Relaxed structures: HfNiGe2

Films of HfNiGe2 with (100) faces were cut to different thicknesses. Each has the bulk's composition, and bare surfaces. Indices refer to the conventional cell of the ordered crystal (Pmn21). The in-plane lattice was held at the bulk's, and all atoms relaxed.

The (100) surface of HfNiGe2 (Pmn21), 3.9 Å film, relaxed in PBEsol (Quantum ESPRESSO):
8
Lattice="5.9735 0 0 0 5.4008 0 0 0 14.9387" pbc="T T F"
Ge 2.536 0.535 6.004
Ni 2.7 3.507 6.455
Ge 4.584 2.034 6.705
Hf 4.874 4.726 7.12
Hf 1.1 2.026 7.819
Ge 1.389 4.734 8.233
Ni 3.273 0.807 8.483
Ge 3.438 3.235 8.935

The (100) surface of HfNiGe2 (Pmn21), 5.8 Å film, relaxed in PBEsol (Quantum ESPRESSO):
12
Lattice="5.9735 0 0 0 5.4008 0 0 0 16.8775" pbc="T T F"
Ge 4.546 2.102 6.229
Ge 2.232 0.599 6.31
Ni 2.35 3.223 6.701
Hf 5.302 4.88 6.823
Ni 3.662 0.89 8.439
Hf 0.629 1.974 8.439
Ge 3.908 3.272 8.439
Ge 1.473 4.662 8.439
Hf 5.302 4.88 10.054
Ni 2.35 3.223 10.176
Ge 2.232 0.599 10.567
Ge 4.546 2.102 10.649

The (100) surface of HfNiGe2 (Pmn21), 7.8 Å film, relaxed in PBEsol (Quantum ESPRESSO):
16
Lattice="5.9735 0 0 0 5.4008 0 0 0 18.8162" pbc="T T F"
Ge 4.584 2.069 6.323
Ge 2.386 0.554 6.382
Ni 2.521 3.413 6.661
Hf 5.106 4.783 6.726
Hf 0.618 1.886 8.316
Ge 1.196 4.514 8.353
Ni 3.801 0.935 8.458
Ge 3.757 3.45 8.609
Ge 2.217 0.75 10.207
Ni 2.173 3.635 10.358
Ge 4.778 1.813 10.463
Hf 5.355 4.586 10.5
Hf 0.868 2.083 12.09
Ni 3.452 0.713 12.155
Ge 3.587 3.254 12.434
Ge 1.389 4.769 12.493
